Relaxed structures: Fe5Pt5Pd2

The outermost plane of Fe on both faces of a (100) film of Fe5Pt5Pd2 was replaced by Mn, Co or Ni. The film has 24 atoms in its cell. They relaxed, at the in-plane lattice that an earlier step gave it.

A (100) film of Fe5Pt5Pd2, about 12 Å thick (on the ordered crystal's own axes), spin-polarized, relaxed in PBEsol:
24
Lattice="10.0668 0 0 0 2.7067 0 0 0 23.8032" pbc="T T F"
Fe 9.237 0 6.576
Pt 2.444 0 6.885
Fe 7.233 1.353 7.034
Pt 5.055 0 7.121
Pd 0.582 1.353 8.248
Fe 3.373 1.353 8.851
Pt 8.405 0 9.006
Pd 6.074 1.353 9.362
Pt 1.62 0 10.505
Pt 4.287 0 10.908
Fe 9.536 1.353 10.92
Fe 7.194 0 11.323
Fe 2.672 1.353 12.48
Fe 0.33 0 12.883
Pt 5.58 1.353 12.895
Pt 8.247 1.353 13.298
Pd 3.792 0 14.441
Pt 1.461 1.353 14.797
Fe 6.493 0 14.953
Pd 9.284 0 15.555
Pt 4.811 1.353 16.682
Fe 2.634 0 16.769
Pt 7.422 1.353 16.919
Fe 0.629 1.353 17.228

A (100) film of Fe5Pt5Pd2, about 12 Å thick (on the ordered crystal's own axes), spin-polarized, relaxed in r2SCAN:
24
Lattice="10.0668 0 0 0 2.7067 0 0 0 23.8032" pbc="T T F"
Fe 9.34 0 6.524
Pt 2.492 0 6.761
Fe 7.264 1.353 6.949
Pt 5.106 0 6.988
Pd 0.656 1.353 8.18
Fe 3.41 1.353 8.777
Pt 8.458 0 8.949
Pd 6.111 1.353 9.301
Pt 1.64 0 10.487
Pt 4.324 0 10.872
Fe 9.552 1.353 10.902
Fe 7.176 0 11.321
Fe 2.69 1.353 12.482
Fe 0.314 0 12.901
Pt 5.542 1.353 12.931
Pt 8.226 1.353 13.316
Pd 3.756 0 14.502
Pt 1.409 1.353 14.854
Fe 6.457 0 15.026
Pd 9.211 0 15.623
Pt 4.76 1.353 16.815
Fe 2.602 0 16.855
Pt 7.374 1.353 17.043
Fe 0.527 1.353 17.279

A (100) film of Fe5Pt5Pd2, about 12 Å thick (on the ordered crystal's own axes), with Mn for the outermost Fe, spin-polarized, relaxed in PBEsol:
24
Lattice="10.0668 0 0 0 2.7067 0 0 0 23.6465" pbc="T T F"
Mn 9.385 0 6.436
Pt 2.37 0 6.798
Fe 7.183 1.353 6.933
Pt 4.995 0 7.022
Pd 0.59 1.353 8.279
Fe 3.349 1.353 8.769
Pt 8.367 0 8.889
Pd 6.039 1.353 9.242
Pt 1.626 0 10.487
Pt 4.291 0 10.828
Fe 9.52 1.353 10.826
Fe 7.168 0 11.204
Fe 2.698 1.353 12.443
Fe 0.346 0 12.82
Pt 5.575 1.353 12.818
Pt 8.241 1.353 13.16
Pd 3.827 0 14.404
Pt 1.499 1.353 14.758
Fe 6.517 0 14.877
Pd 9.277 0 15.367
Pt 4.872 1.353 16.625
Fe 2.683 0 16.713
Pt 7.497 1.353 16.849
Mn 0.481 1.353 17.21

A (100) film of Fe5Pt5Pd2, about 12 Å thick (on the ordered crystal's own axes), with Mn for the outermost Fe, spin-polarized, relaxed in r2SCAN:
24
Lattice="10.0668 0 0 0 2.7067 0 0 0 23.6465" pbc="T T F"
Mn 9.539 0 6.294
Pt 2.423 0 6.682
Pt 5.063 0 6.909
Fe 7.248 1.353 6.876
Pd 0.642 1.353 8.2
Fe 3.387 1.353 8.699
Pt 8.414 0 8.837
Pd 6.074 1.353 9.2
Pt 1.639 0 10.46
Pt 4.32 0 10.795
Fe 9.539 1.353 10.808
Fe 7.158 0 11.209
Fe 2.708 1.353 12.437
Fe 0.327 0 12.839
Pt 5.546 1.353 12.851
Pt 8.227 1.353 13.186
Pd 3.792 0 14.447
Pt 1.452 1.353 14.809
Fe 6.479 0 14.948
Pd 9.225 0 15.447
Pt 4.803 1.353 16.737
Fe 2.619 0 16.771
Pt 7.443 1.353 16.964
Mn 0.327 1.353 17.352

A (100) film of Fe5Pt5Pd2, about 12 Å thick (on the ordered crystal's own axes), with Co for the outermost Fe, spin-polarized, relaxed in PBEsol:
24
Lattice="10.0668 0 0 0 2.7067 0 0 0 23.6465" pbc="T T F"
Co 9.118 0 6.516
Pt 2.471 0 6.813
Fe 7.268 1.353 6.972
Pt 5.08 0 7.068
Pd 0.569 1.353 8.112
Fe 3.393 1.353 8.77
Pt 8.442 0 8.96
Pd 6.092 1.353 9.311
Pt 1.611 0 10.385
Pt 4.28 0 10.834
Fe 9.538 1.353 10.859
Fe 7.218 0 11.27
Fe 2.648 1.353 12.377
Fe 0.328 0 12.787
Pt 5.586 1.353 12.813
Pt 8.255 1.353 13.261
Pd 3.774 0 14.335
Pt 1.424 1.353 14.686
Fe 6.474 0 14.876
Pd 9.297 0 15.535
Pt 4.786 1.353 16.578
Fe 2.598 0 16.674
Pt 7.396 1.353 16.834
Co 0.748 1.353 17.131

A (100) film of Fe5Pt5Pd2, about 12 Å thick (on the ordered crystal's own axes), with Co for the outermost Fe, spin-polarized, relaxed in r2SCAN:
24
Lattice="10.0668 0 0 0 2.7067 0 0 0 23.6465" pbc="T T F"
Co 9.172 0 6.398
Pt 2.516 0 6.701
Fe 7.305 1.353 6.895
Pt 5.127 0 6.971
Pd 0.61 1.353 8.011
Fe 3.42 1.353 8.706
Pt 8.487 0 8.908
Pd 6.131 1.353 9.276
Pt 1.62 0 10.343
Pt 4.302 0 10.808
Fe 9.552 1.353 10.843
Fe 7.23 0 11.279
Fe 2.637 1.353 12.367
Fe 0.314 0 12.804
Pt 5.564 1.353 12.839
Pt 8.246 1.353 13.304
Pd 3.736 0 14.37
Pt 1.379 1.353 14.739
Fe 6.446 0 14.941
Pd 9.256 0 15.635
Pt 4.74 1.353 16.675
Fe 2.562 0 16.751
Pt 7.35 1.353 16.945
Co 0.694 1.353 17.249

A (100) film of Fe5Pt5Pd2, about 12 Å thick (on the ordered crystal's own axes), with Ni for the outermost Fe, spin-polarized, relaxed in PBEsol:
24
Lattice="10.0668 0 0 0 2.7067 0 0 0 23.6465" pbc="T T F"
Ni 9.175 0 6.546
Pt 2.445 0 6.811
Pt 5.059 0 7.039
Fe 7.237 1.353 6.97
Pd 0.593 1.353 8.179
Fe 3.376 1.353 8.769
Pt 8.437 0 8.955
Pd 6.075 1.353 9.27
Pt 1.627 0 10.431
Pt 4.298 0 10.823
Fe 9.54 1.353 10.853
Fe 7.173 0 11.24
Fe 2.693 1.353 12.407
Fe 0.326 0 12.794
Pt 5.569 1.353 12.824
Pt 8.239 1.353 13.215
Pd 3.791 0 14.376
Pt 1.43 1.353 14.692
Fe 6.49 0 14.877
Pd 9.273 0 15.468
Pt 4.808 1.353 16.607
Fe 2.63 0 16.677
Pt 7.421 1.353 16.835
Ni 0.692 1.353 17.101

A (100) film of Fe5Pt5Pd2, about 12 Å thick (on the ordered crystal's own axes), with Ni for the outermost Fe, spin-polarized, relaxed in r2SCAN:
24
Lattice="10.0668 0 0 0 2.7067 0 0 0 23.6465" pbc="T T F"
Ni 9.201 0 6.455
Pt 2.523 0 6.705
Pt 5.135 0 6.931
Fe 7.287 1.353 6.901
Pd 0.645 1.353 8.059
Fe 3.414 1.353 8.707
Pt 8.491 0 8.907
Pd 6.122 1.353 9.247
Pt 1.634 0 10.38
Pt 4.316 0 10.799
Fe 9.558 1.353 10.84
Fe 7.191 0 11.258
Fe 2.675 1.353 12.389
Fe 0.309 0 12.806
Pt 5.55 1.353 12.847
Pt 8.233 1.353 13.267
Pd 3.744 0 14.399
Pt 1.376 1.353 14.74
Fe 6.453 0 14.939
Pd 9.221 0 15.587
Fe 2.579 0 16.745
Pt 4.732 1.353 16.716
Pt 7.343 1.353 16.942
Ni 0.665 1.353 17.192
